Relaxed structures: CoPdCuSn

Films of CoPdCuSn with (11-20) faces were cut to different thicknesses. Each has the bulk's composition, and bare surfaces. The in-plane lattice was held at the bulk's, and all atoms relaxed.

CoPdCuSn (P3m1), relaxed in r2SCAN:
{"group": "P3m1", "cell": {"a": 3.906, "c": 4.887}, "sites": [["Co", "1a", 0, 0, 0.5018], ["Cu", "1a", 0, 0, 0.991], ["Pd", "1c", "2/3", "1/3", 0.7259], ["Sn", "1b", "1/3", "2/3", 0.2812]]}

The (11-20) surface of CoPdCuSn (P3m1), 3.9 Å film, spin-polarized, relaxed in r2SCAN:
8
Lattice="4.8865 0 0 0 6.7658 0 0 0 14.9378" pbc="T T F"
Co 2.495 3.439 6.128
Sn 3.331 0.967 6.46
Cu 4.884 3.512 6.551
Pd 1.507 5.614 6.843
Pd 1.507 2.231 8.095
Cu 4.884 0.129 8.387
Sn 3.331 4.35 8.478
Co 2.495 0.056 8.81

The (11-20) surface of CoPdCuSn (P3m1), 3.9 Å film, spin-polarized, relaxed in PBEsol:
8
Lattice="4.8687 0 0 0 6.7128 0 0 0 14.9378" pbc="T T F"
Co 2.51 3.411 6.23
Sn 3.332 0.998 6.537
Cu 0.019 3.458 6.469
Pd 1.441 5.558 6.822
Pd 1.441 2.202 8.116
Sn 3.332 4.354 8.401
Cu 0.019 0.102 8.469
Co 2.51 0.055 8.707

The (11-20) surface of CoPdCuSn (P3m1), 5.8 Å film, spin-polarized, relaxed in r2SCAN:
12
Lattice="4.8865 0 0 0 6.7658 0 0 0 16.8756" pbc="T T F"
Sn 2.86 0.754 6.175
Pd 0.375 6.004 6.346
Cu 0.462 1.798 7.183
Co 2.828 4.987 7.253
Cu 4.089 0.096 8.438
Pd 2.84 2.558 8.438
Sn 0.335 4.16 8.438
Co 1.674 6.695 8.438
Co 2.828 4.987 9.623
Cu 0.462 1.798 9.693
Pd 0.375 6.004 10.53
Sn 2.86 0.754 10.701

The (11-20) surface of CoPdCuSn (P3m1), 5.8 Å film, spin-polarized, relaxed in PBEsol:
12
Lattice="4.8687 0 0 0 6.7128 0 0 0 16.8756" pbc="T T F"
Sn 2.837 0.722 6.17
Pd 0.371 5.956 6.369
Cu 0.477 1.801 7.182
Co 2.794 4.955 7.315
Cu 4.089 0.116 8.438
Pd 2.829 2.491 8.438
Sn 0.343 4.142 8.438
Co 1.69 6.662 8.438
Co 2.794 4.955 9.561
Cu 0.477 1.801 9.694
Pd 0.371 5.956 10.506
Sn 2.837 0.722 10.705

The (11-20) surface of CoPdCuSn (P3m1), 7.8 Å film, spin-polarized, relaxed in r2SCAN:
16
Lattice="4.8865 0 0 0 6.7658 0 0 0 18.8134" pbc="T T F"
Sn 2.241 0.737 6.112
Cu 0.678 2.851 6.569
Pd 1.648 5.222 7.302
Cu 4.767 0.716 7.505
Co 2.938 2.605 7.768
Sn 4.088 4.904 7.843
Co 2.674 0.478 8.913
Pd 0.512 2.785 9.059
Pd 0.512 6.167 9.755
Co 2.674 3.861 9.9
Sn 4.088 1.521 10.97
Co 2.938 5.988 11.045
Cu 4.767 4.098 11.308
Pd 1.648 1.839 11.512
Cu 0.678 6.234 12.244
Sn 2.241 4.12 12.701

The (11-20) surface of CoPdCuSn (P3m1), 7.8 Å film, spin-polarized, relaxed in PBEsol:
16
Lattice="4.8687 0 0 0 6.7128 0 0 0 18.8134" pbc="T T F"
Sn 2.327 0.785 6.151
Cu 0.769 2.861 6.632
Pd 1.535 5.248 7.265
Cu 4.805 0.755 7.523
Sn 3.961 4.831 7.903
Co 2.884 2.47 7.998
Co 2.702 0.371 8.844
Pd 0.49 2.818 9.096
Pd 0.49 6.174 9.717
Co 2.702 3.728 9.97
Co 2.884 5.826 10.815
Sn 3.961 1.475 10.91
Cu 4.805 4.111 11.29
Pd 1.535 1.892 11.549
Cu 0.769 6.217 12.181
Sn 2.327 4.142 12.662
